Relaxed structures: NbMoSe4

The amount of Ta in NbMoSe4 was varied, by putting it in place of one Nb atom in cells of 36 and 24 atoms. In each cell the atoms and the lattice relaxed.

Ta substituting for Nb in NbMoSe4 (P-3m1), 16.7% Ta, relaxed in PBE+D3(BJ) (VASP):
{"group": "P31m", "cell": {"a": 5.8, "c": 25.248}, "sites": [["Mo", "1a", 0, 0, 0.8753], ["Mo", "2b", "1/3", "2/3", 0.8753], ["Mo", "3c", 0, 0.6667, 0.1246], ["Nb", "2b", "1/3", "2/3", 0.3745], ["Nb", "3c", 0, 0.6667, 0.6257], ["Se", "1a", 0, 0, 0.0592], ["Se", "1a", 0, 0, 0.1899], ["Se", "1a", 0, 0, 0.558], ["Se", "1a", 0, 0, 0.6934], ["Se", "2b", "1/3", "2/3", 0.0592], ["Se", "2b", "1/3", "2/3", 0.1899], ["Se", "2b", "1/3", "2/3", 0.558], ["Se", "2b", "1/3", "2/3", 0.6934], ["Se", "3c", 0, "2/3", 0.8099], ["Se", "3c", 0, "2/3", 0.9406], ["Se", "3c", 0, 0.6668, 0.4421], ["Se", "3c", 0, 0.6669, 0.3067], ["Ta", "1a", 0, 0, 0.3745]]}

Ta substituting for Nb in NbMoSe4 (P-3m1), 25% Ta, relaxed in PBE+D3(BJ) (VASP) (doubtful):
24
Lattice="3.35 0 0 -1.675 2.9012 0 0 0 50.4662" pbc="T T T"
Se 1.675 0.967 1.478
Mo 0 1.934 3.127
Se 1.675 0.967 4.777
Se 0 1.934 7.74
Ta 1.675 0.967 9.451
Se 0 1.934 11.158
Se 1.675 0.967 14.09
Nb 0 1.934 15.798
Se 1.675 0.967 17.506
Se 0 1.934 20.45
Mo 1.675 0.967 22.1
Se 0 1.934 23.749
Se 1.675 0.967 26.734
Mo 0 1.934 28.384
Se 1.675 0.967 30.033
Se 0 1.934 32.972
Nb 1.675 0.967 34.68
Se 0 1.934 36.388
Se 1.675 0.967 39.308
Nb 0 1.934 41.015
Se 1.675 0.967 42.724
Se 0 1.934 45.662
Mo 1.675 0.967 47.31
Se 0 1.934 48.96
